TiCuGeSi (P4/nmm)

This crystal was built from HfCuGeSi (P4/nmm) by replacing Hf by Ti.

How was it computed?
We optimised the atoms and lattice with plane-wave r2SCAN in our DFT code, keeping the symmetry. For comparison we relaxed it with the hybrid HSE06 (our DFT code) and PBEsol (our DFT code).

Computing times, on virtual CPUs of a shared AMD EPYC server
Method | k-points | One run
r2SCAN (our DFT code) | 11×11×5 | 43 s on 1 CPU
PBEsol (our DFT code) | 11×11×5 | 29 s on 1 CPU
MS-B86bl (VASP) | 11×11×5 | not given
r2SCAN+SOC (our DFT code) | 11×11×5 | 2.1 min on 2 CPUs
HSE06 (our DFT code) | 9×9×4 | 42 s on 6 CPUs
HSEsol (our DFT code) | 9×9×4 | 43 s on 6 CPUs
One run is the wall time to compute the 8-atom cell from scratch, at fixed geometry with those k-points, plus any analysis of its bands, orbitals and charges, which differs between methods.

The resistivity is only the part that phonons cause in a perfect, ordered crystal, by the Boltzmann equation with harmonic phonons and no thermal expansion. In tests, half of 74 compounds measured 1.1 to 2 times r2SCAN's value, or 1.2 to 2.1 times PBEsol's, in part from their defects. A quarter measured more, carbides often several times as much, and a few about a third less than was computed. The mean over directions is the inverse of the mean conductivity, and is near a polycrystal's value. HSE06 tends to make a metal's bands too wide and its moments too large, so a GGA is often nearer to measurement.

What does the calculation predict?
Property | Method and value
Formation energy (eV/atom) | r2SCAN gives −0.377, HSE06 gives −0.379, PBEsol gives −0.463
Volume per atom (Å³) | r2SCAN gives 14.29, HSE06 gives 14.26, PBEsol gives 14.02
Resistivity from phonons at 300 K (mean over directions), in μΩ cm | r2SCAN gives 25.5, PBEsol gives 23.4
Bulk modulus (GPa) | HSE06 gives 135, PBEsol gives 136

It has no band gap in r2SCAN. It has none in HSE06 or HSEsol either.

What is known of its stability?
At 0 K, r2SCAN finds no imaginary vibration in a supercell of 256 atoms.

Where are the atoms?
The crystal is tetragonal (P4/nmm). Its primitive cell in POSCAR format:
TiCuGeSi
1.0
3.6409 0 0
0 3.6409 0
0 0 8.6253
Si Cu Ge Ti
2 2 2 2
Direct
0.5 0 0.8204
0 0.5 0.1796
0 0 0
0.5 0.5 0
0 0 0.5
0.5 0.5 0.5
0.5 0 0.2622
0 0.5 0.7378